Relaxed structures: Al2B3As3Sb2

A uniaxial stress strained Al2B3As3Sb2 along [010]. Positive strain is tensile. Indices refer to the conventional cell of the ordered crystal (Imm2). The atoms and the rest of the lattice relaxed, so that the only stress is the imposed one.

Al2B3As3Sb2 (Imm2), relaxed in PBEsol (VASP):
{"group": "Imm2", "cell": {"a": 3.592, "b": 3.766, "c": 27.887}, "sites": [["Al", "2a", 0, 0, 0.3517], ["Al", "2a", 0, 0, 0.5616], ["As", "2b", 0, 0.5, 0.1964], ["As", "2b", 0, 0.5, 0.4057], ["As", "2b", 0, 0.5, 0.6156], ["B", "2a", 0, 0, 0.157], ["B", "2a", 0, 0, 0.7375], ["B", "2a", 0, 0, 0.9472], ["Sb", "2b", 0, 0.5, 0.7836], ["Sb", "2b", 0, 0.5, 0.9937]]}

Al2B3As3Sb2 (Imm2), +1% uniaxial strain along [010], relaxed in r2SCAN (VASP):
{"group": "Imm2", "cell": {"a": 3.705, "b": 3.796, "c": 27.474}, "sites": [["Al", "2b", 0, 0.5, 0.3508], ["Al", "2b", 0, 0.5, 0.56], ["As", "2a", 0, 0, 0.197], ["As", "2a", 0, 0, 0.4054], ["As", "2a", 0, 0, 0.6145], ["B", "2b", 0, 0.5, 0.1562], ["B", "2b", 0, 0.5, 0.7384], ["B", "2b", 0, 0.5, 0.9475], ["Sb", "2a", 0, 0, 0.7855], ["Sb", "2a", 0, 0, 0.9946]]}

Al2B3As3Sb2 (Imm2), +1% uniaxial strain along [010], relaxed in PBEsol (VASP):
{"group": "Imm2", "cell": {"a": 3.585, "b": 3.804, "c": 27.772}, "sites": [["Al", "2a", 0, 0, 0.3518], ["Al", "2a", 0, 0, 0.562], ["As", "2b", 0, 0.5, 0.1961], ["As", "2b", 0, 0.5, 0.4055], ["As", "2b", 0, 0.5, 0.6155], ["B", "2a", 0, 0, 0.1572], ["B", "2a", 0, 0, 0.7375], ["B", "2a", 0, 0, 0.9473], ["Sb", "2b", 0, 0.5, 0.7833], ["Sb", "2b", 0, 0.5, 0.9936]]}

Al2B3As3Sb2 (Imm2), +2% uniaxial strain along [010], relaxed in r2SCAN (VASP):
{"group": "Imm2", "cell": {"a": 3.696, "b": 3.834, "c": 27.397}, "sites": [["Al", "2a", 0, 0, 0.351], ["Al", "2a", 0, 0, 0.5604], ["As", "2b", 0, 0.5, 0.1969], ["As", "2b", 0, 0.5, 0.4052], ["As", "2b", 0, 0.5, 0.6144], ["B", "2a", 0, 0, 0.1563], ["B", "2a", 0, 0, 0.7385], ["B", "2a", 0, 0, 0.9476], ["Sb", "2b", 0, 0.5, 0.7852], ["Sb", "2b", 0, 0.5, 0.9946]]}

Al2B3As3Sb2 (Imm2), +2% uniaxial strain along [010], relaxed in PBEsol (VASP):
{"group": "Imm2", "cell": {"a": 3.575, "b": 3.842, "c": 27.653}, "sites": [["Al", "2b", 0, 0.5, 0.352], ["Al", "2b", 0, 0.5, 0.5625], ["As", "2a", 0, 0, 0.1959], ["As", "2a", 0, 0, 0.4054], ["As", "2a", 0, 0, 0.6155], ["B", "2b", 0, 0.5, 0.1575], ["B", "2b", 0, 0.5, 0.7376], ["B", "2b", 0, 0.5, 0.9474], ["Sb", "2a", 0, 0, 0.7828], ["Sb", "2a", 0, 0, 0.9934]]}

Al2B3As3Sb2 (Imm2), +3% uniaxial strain along [010], relaxed in r2SCAN (VASP):
{"group": "Imm2", "cell": {"a": 3.683, "b": 3.871, "c": 27.329}, "sites": [["Al", "2b", 0, 0.5, 0.3513], ["Al", "2b", 0, 0.5, 0.5608], ["As", "2a", 0, 0, 0.1966], ["As", "2a", 0, 0, 0.4051], ["As", "2a", 0, 0, 0.6143], ["B", "2b", 0, 0.5, 0.1565], ["B", "2b", 0, 0.5, 0.7384], ["B", "2b", 0, 0.5, 0.9477], ["Sb", "2a", 0, 0, 0.7848], ["Sb", "2a", 0, 0, 0.9944]]}

Al2B3As3Sb2 (Imm2), +3% uniaxial strain along [010], relaxed in PBEsol (VASP):
{"group": "Imm2", "cell": {"a": 3.563, "b": 3.879, "c": 27.541}, "sites": [["Al", "2a", 0, 0, 0.3521], ["Al", "2a", 0, 0, 0.5631], ["As", "2b", 0, 0.5, 0.1957], ["As", "2b", 0, 0.5, 0.4052], ["As", "2b", 0, 0.5, 0.6155], ["B", "2a", 0, 0, 0.1578], ["B", "2a", 0, 0, 0.7376], ["B", "2a", 0, 0, 0.9475], ["Sb", "2b", 0, 0.5, 0.7824], ["Sb", "2b", 0, 0.5, 0.9931]]}

Al2B3As3Sb2 (Imm2), +3% uniaxial strain along [010], other dimensions held, relaxed in r2SCAN (VASP):
{"group": "Imm2", "cell": {"a": 3.708, "b": 3.871, "c": 27.562}, "sites": [["Al", "2a", 0, 0, 0.3511], ["Al", "2a", 0, 0, 0.5604], ["As", "2b", 0, 0.5, 0.1969], ["As", "2b", 0, 0.5, 0.4051], ["As", "2b", 0, 0.5, 0.6142], ["B", "2a", 0, 0, 0.1563], ["B", "2a", 0, 0, 0.7386], ["B", "2a", 0, 0, 0.9476], ["Sb", "2b", 0, 0.5, 0.7852], ["Sb", "2b", 0, 0.5, 0.9945]]}

Al2B3As3Sb2 (Imm2), +3% uniaxial strain along [010], other dimensions held, relaxed in PBEsol (VASP):
{"group": "Imm2", "cell": {"a": 3.592, "b": 3.879, "c": 27.888}, "sites": [["Al", "2b", 0, 0.5, 0.3521], ["Al", "2b", 0, 0.5, 0.5626], ["As", "2a", 0, 0, 0.1959], ["As", "2a", 0, 0, 0.4054], ["As", "2a", 0, 0, 0.6154], ["B", "2b", 0, 0.5, 0.1574], ["B", "2b", 0, 0.5, 0.7376], ["B", "2b", 0, 0.5, 0.9474], ["Sb", "2a", 0, 0, 0.7828], ["Sb", "2a", 0, 0, 0.9933]]}
